Relaxed structures: SnGe7C4

A uniaxial stress strained SnGe7C4 along [11-20]. Positive strain is tensile. Indices refer to the conventional cell of the ordered crystal (P3m1). The atoms and the rest of the lattice relaxed, so that the only stress is the imposed one.

SnGe7C4 (P3m1), -0.5% uniaxial strain along [11-20], relaxed in r2SCAN:
{"group": "Cm", "cell": {"a": 6.112, "b": 3.505, "c": 17.826, "beta": 90.01}, "sites": [["C", "2a", 0.1664, 0.5, 0.3517], ["C", "2a", 0.1664, 0.5, 0.8015], ["C", "2a", 0.3333, 0, 0.2053], ["C", "2a", 0.334, 0, 0.5176], ["Ge", "2a", 0.1657, 0.5, 0.0341], ["Ge", "2a", 0.1664, 0.5, 0.1713], ["Ge", "2a", 0.1665, 0.5, 0.6899], ["Ge", "2a", 0.3332, 0, 0.3173], ["Ge", "2a", 0.3333, 0, 0.8357], ["Ge", "2a", 0.3339, 0, 0.9725], ["Ge", "2a", 0.3342, 0, 0.628], ["Sn", "2a", 0.1665, 0.5, 0.475]]}

SnGe7C4 (P3m1), -0.5% uniaxial strain along [11-20], relaxed in PBEsol:
{"group": "Cm", "cell": {"a": 6.077, "b": 3.486, "c": 17.871, "beta": 90.0}, "sites": [["C", "2a", 0.1663, 0.5, 0.1988], ["C", "2a", 0.1665, 0.5, 0.6484], ["C", "2a", 0.3336, 0, 0.7938], ["C", "2a", 0.3339, 0, 0.483], ["Ge", "2a", 0.1659, 0.5, 0.9641], ["Ge", "2a", 0.1662, 0.5, 0.31], ["Ge", "2a", 0.1667, 0.5, 0.8269], ["Ge", "2a", 0.3332, 0, 0.1654], ["Ge", "2a", 0.3334, 0, 0.6821], ["Ge", "2a", 0.3337, 0, 0.0286], ["Ge", "2a", 0.334, 0, 0.3731], ["Sn", "2a", 0.1665, 0.5, 0.5257]]}

SnGe7C4 (P3m1), -0.5% uniaxial strain along [11-20], relaxed in HSE06:
{"group": "Cm", "cell": {"a": 6.097, "b": 3.497, "c": 17.795, "beta": 90.0}, "sites": [["C", "2a", 0.1663, 0.5, 0.8015], ["C", "2a", 0.1664, 0.5, 0.3518], ["C", "2a", 0.3335, 0, 0.2056], ["C", "2a", 0.334, 0, 0.5169], ["Ge", "2a", 0.166, 0.5, 0.0344], ["Ge", "2a", 0.1663, 0.5, 0.6899], ["Ge", "2a", 0.1666, 0.5, 0.1718], ["Ge", "2a", 0.3332, 0, 0.3176], ["Ge", "2a", 0.3332, 0, 0.8356], ["Ge", "2a", 0.3338, 0, 0.9726], ["Ge", "2a", 0.3342, 0, 0.6275], ["Sn", "2a", 0.1665, 0.5, 0.4749]]}

SnGe7C4 (P3m1), +0.5% uniaxial strain along [11-20], relaxed in r2SCAN:
{"group": "Cm", "cell": {"a": 6.091, "b": 3.54, "c": 17.805, "beta": 90.01}, "sites": [["C", "2a", 0.1667, 0.5, 0.2052], ["C", "2a", 0.1674, 0.5, 0.5176], ["C", "2a", 0.3331, 0, 0.3516], ["C", "2a", 0.3331, 0, 0.8015], ["Ge", "2a", 0.1666, 0.5, 0.3173], ["Ge", "2a", 0.1667, 0.5, 0.8358], ["Ge", "2a", 0.1671, 0.5, 0.9728], ["Ge", "2a", 0.1675, 0.5, 0.6282], ["Ge", "2a", 0.3324, 0, 0.0338], ["Ge", "2a", 0.3331, 0, 0.1712], ["Ge", "2a", 0.3331, 0, 0.6898], ["Sn", "2a", 0.3332, 0, 0.4751]]}

SnGe7C4 (P3m1), +0.5% uniaxial strain along [11-20], relaxed in PBEsol:
{"group": "Cm", "cell": {"a": 6.059, "b": 3.521, "c": 17.849, "beta": 90.0}, "sites": [["C", "2a", 0.167, 0.5, 0.7939], ["C", "2a", 0.1673, 0.5, 0.4831], ["C", "2a", 0.3329, 0, 0.1988], ["C", "2a", 0.3332, 0, 0.6484], ["Ge", "2a", 0.1666, 0.5, 0.1654], ["Ge", "2a", 0.1668, 0.5, 0.682], ["Ge", "2a", 0.167, 0.5, 0.0284], ["Ge", "2a", 0.1673, 0.5, 0.373], ["Ge", "2a", 0.3326, 0, 0.9643], ["Ge", "2a", 0.3329, 0, 0.3101], ["Ge", "2a", 0.3333, 0, 0.8269], ["Sn", "2a", 0.3331, 0, 0.5256]]}

SnGe7C4 (P3m1), +0.5% uniaxial strain along [11-20], relaxed in HSE06:
{"group": "Cm", "cell": {"a": 6.078, "b": 3.532, "c": 17.774, "beta": 90.01}, "sites": [["C", "2a", 0.1668, 0.5, 0.2055], ["C", "2a", 0.1674, 0.5, 0.5169], ["C", "2a", 0.3328, 0, 0.8015], ["C", "2a", 0.3331, 0, 0.3518], ["Ge", "2a", 0.1665, 0.5, 0.8356], ["Ge", "2a", 0.1666, 0.5, 0.3176], ["Ge", "2a", 0.1669, 0.5, 0.9728], ["Ge", "2a", 0.1677, 0.5, 0.6276], ["Ge", "2a", 0.3326, 0, 0.0341], ["Ge", "2a", 0.3329, 0, 0.6897], ["Ge", "2a", 0.3332, 0, 0.1717], ["Sn", "2a", 0.3333, 0, 0.475]]}

SnGe7C4 (P3m1), +1% uniaxial strain along [11-20], relaxed in r2SCAN:
{"group": "Cm", "cell": {"a": 6.082, "b": 3.558, "c": 17.797, "beta": 90.01}, "sites": [["C", "2a", 0.1668, 0.5, 0.2051], ["C", "2a", 0.168, 0.5, 0.5176], ["C", "2a", 0.3327, 0, 0.8016], ["C", "2a", 0.3329, 0, 0.3516], ["Ge", "2a", 0.1665, 0.5, 0.8358], ["Ge", "2a", 0.1666, 0.5, 0.3173], ["Ge", "2a", 0.1674, 0.5, 0.9728], ["Ge", "2a", 0.1683, 0.5, 0.6283], ["Ge", "2a", 0.3316, 0, 0.0338], ["Ge", "2a", 0.3329, 0, 0.6897], ["Ge", "2a", 0.333, 0, 0.1712], ["Sn", "2a", 0.3331, 0, 0.4752]]}

SnGe7C4 (P3m1), +1% uniaxial strain along [11-20], relaxed in PBEsol:
{"group": "Cm", "cell": {"a": 6.05, "b": 3.539, "c": 17.837, "beta": 90.01}, "sites": [["C", "2a", 0.1673, 0.5, 0.794], ["C", "2a", 0.1679, 0.5, 0.4831], ["C", "2a", 0.3325, 0, 0.1988], ["C", "2a", 0.333, 0, 0.6485], ["Ge", "2a", 0.1666, 0.5, 0.1655], ["Ge", "2a", 0.1671, 0.5, 0.682], ["Ge", "2a", 0.1674, 0.5, 0.0284], ["Ge", "2a", 0.1679, 0.5, 0.3729], ["Ge", "2a", 0.3318, 0, 0.9644], ["Ge", "2a", 0.3324, 0, 0.3102], ["Ge", "2a", 0.3333, 0, 0.8269], ["Sn", "2a", 0.3329, 0, 0.5255]]}

SnGe7C4 (P3m1), +1% uniaxial strain along [11-20], relaxed in HSE06:
{"group": "Cm", "cell": {"a": 6.068, "b": 3.55, "c": 17.762, "beta": 90.01}, "sites": [["C", "2a", 0.167, 0.5, 0.2055], ["C", "2a", 0.1682, 0.5, 0.5169], ["C", "2a", 0.3323, 0, 0.8015], ["C", "2a", 0.3329, 0, 0.3518], ["Ge", "2a", 0.1663, 0.5, 0.8357], ["Ge", "2a", 0.1666, 0.5, 0.3176], ["Ge", "2a", 0.1672, 0.5, 0.973], ["Ge", "2a", 0.1687, 0.5, 0.6278], ["Ge", "2a", 0.3319, 0, 0.034], ["Ge", "2a", 0.3325, 0, 0.6896], ["Ge", "2a", 0.3332, 0, 0.1717], ["Sn", "2a", 0.3333, 0, 0.4751]]}

SnGe7C4 (P3m1), +1% uniaxial strain along [11-20], other dimensions held, relaxed in r2SCAN:
{"group": "Cm", "cell": {"a": 6.101, "b": 3.558, "c": 17.814, "beta": 90.0}, "sites": [["C", "2a", 0.1667, 0.5, 0.7949], ["C", "2a", 0.1677, 0.5, 0.4824], ["C", "2a", 0.3329, 0, 0.1985], ["C", "2a", 0.333, 0, 0.6483], ["Ge", "2a", 0.1665, 0.5, 0.1642], ["Ge", "2a", 0.1665, 0.5, 0.6827], ["Ge", "2a", 0.1674, 0.5, 0.027], ["Ge", "2a", 0.1679, 0.5, 0.3717], ["Ge", "2a", 0.3322, 0, 0.9664], ["Ge", "2a", 0.333, 0, 0.3103], ["Ge", "2a", 0.3331, 0, 0.8289], ["Sn", "2a", 0.3332, 0, 0.5248]]}

SnGe7C4 (P3m1), +1% uniaxial strain along [11-20], other dimensions held, relaxed in PBEsol:
{"group": "Cm", "cell": {"a": 6.068, "b": 3.539, "c": 17.86, "beta": 90.0}, "sites": [["C", "2a", 0.1671, 0.5, 0.7939], ["C", "2a", 0.1676, 0.5, 0.4831], ["C", "2a", 0.3327, 0, 0.1989], ["C", "2a", 0.3331, 0, 0.6484], ["Ge", "2a", 0.1666, 0.5, 0.1655], ["Ge", "2a", 0.1669, 0.5, 0.682], ["Ge", "2a", 0.1672, 0.5, 0.0283], ["Ge", "2a", 0.1676, 0.5, 0.3729], ["Ge", "2a", 0.3322, 0, 0.9645], ["Ge", "2a", 0.3326, 0, 0.3103], ["Ge", "2a", 0.3333, 0, 0.8269], ["Sn", "2a", 0.333, 0, 0.5255]]}

SnGe7C4 (P3m1), +1% uniaxial strain along [11-20], other dimensions held, relaxed in HSE06:
{"group": "Cm", "cell": {"a": 6.088, "b": 3.55, "c": 17.784, "beta": 90.0}, "sites": [["C", "2a", 0.1669, 0.5, 0.7945], ["C", "2a", 0.1679, 0.5, 0.4831], ["C", "2a", 0.3325, 0, 0.1986], ["C", "2a", 0.333, 0, 0.6481], ["Ge", "2a", 0.1663, 0.5, 0.1644], ["Ge", "2a", 0.1666, 0.5, 0.6823], ["Ge", "2a", 0.1671, 0.5, 0.027], ["Ge", "2a", 0.1683, 0.5, 0.3722], ["Ge", "2a", 0.3322, 0, 0.9661], ["Ge", "2a", 0.3326, 0, 0.3104], ["Ge", "2a", 0.3332, 0, 0.8283], ["Sn", "2a", 0.3333, 0, 0.5248]]}
